Relaxed structures: MgHgZnTe3

In MgHgZnTe3, every Te atom was replaced by S or Se. Each began in the structure of MgHgZnTe3, and the atoms and the lattice relaxed within its symmetry.

MgHgZnTe3 (Pmm2), relaxed in PBEsol:
{"group": "Pmm2", "cell": {"a": 4.468, "b": 4.477, "c": 19.077}, "sites": [["Hg", "1d", 0.5, 0.5, 0.3264], ["Hg", "1d", 0.5, 0.5, 0.9994], ["Mg", "1a", 0, 0, 0.5009], ["Mg", "1d", 0.5, 0.5, 0.6736], ["Te", "1b", 0, 0.5, 0.0884], ["Te", "1b", 0, 0.5, 0.4153], ["Te", "1b", 0, 0.5, 0.7605], ["Te", "1c", 0.5, 0, 0.238], ["Te", "1c", 0.5, 0, 0.5875], ["Te", "1c", 0.5, 0, 0.911], ["Zn", "1a", 0, 0, 0.163], ["Zn", "1a", 0, 0, 0.836]]}

MgHgZnS3 (Pmm2), relaxed in PBEsol:
{"group": "Pmm2", "cell": {"a": 3.961, "b": 3.967, "c": 16.978}, "sites": [["Hg", "1d", 0.5, 0.5, 0.3293], ["Hg", "1d", 0.5, 0.5, 0.9974], ["Mg", "1a", 0, 0, 0.5048], ["Mg", "1d", 0.5, 0.5, 0.6731], ["S", "1b", 0, 0.5, 0.0903], ["S", "1b", 0, 0.5, 0.422], ["S", "1b", 0, 0.5, 0.7572], ["S", "1c", 0.5, 0, 0.237], ["S", "1c", 0.5, 0, 0.5892], ["S", "1c", 0.5, 0, 0.905], ["Zn", "1a", 0, 0, 0.1635], ["Zn", "1a", 0, 0, 0.8313]]}

MgHgZnSe3 (Pmm2), relaxed in PBEsol:
{"group": "Pmm2", "cell": {"a": 4.157, "b": 4.164, "c": 17.784}, "sites": [["Hg", "1d", 0.5, 0.5, 0.3289], ["Hg", "1d", 0.5, 0.5, 0.9979], ["Mg", "1a", 0, 0, 0.5038], ["Mg", "1d", 0.5, 0.5, 0.6729], ["Se", "1b", 0, 0.5, 0.0897], ["Se", "1b", 0, 0.5, 0.4205], ["Se", "1b", 0, 0.5, 0.7576], ["Se", "1c", 0.5, 0, 0.2377], ["Se", "1c", 0.5, 0, 0.5886], ["Se", "1c", 0.5, 0, 0.9066], ["Zn", "1a", 0, 0, 0.1635], ["Zn", "1a", 0, 0, 0.8323]]}
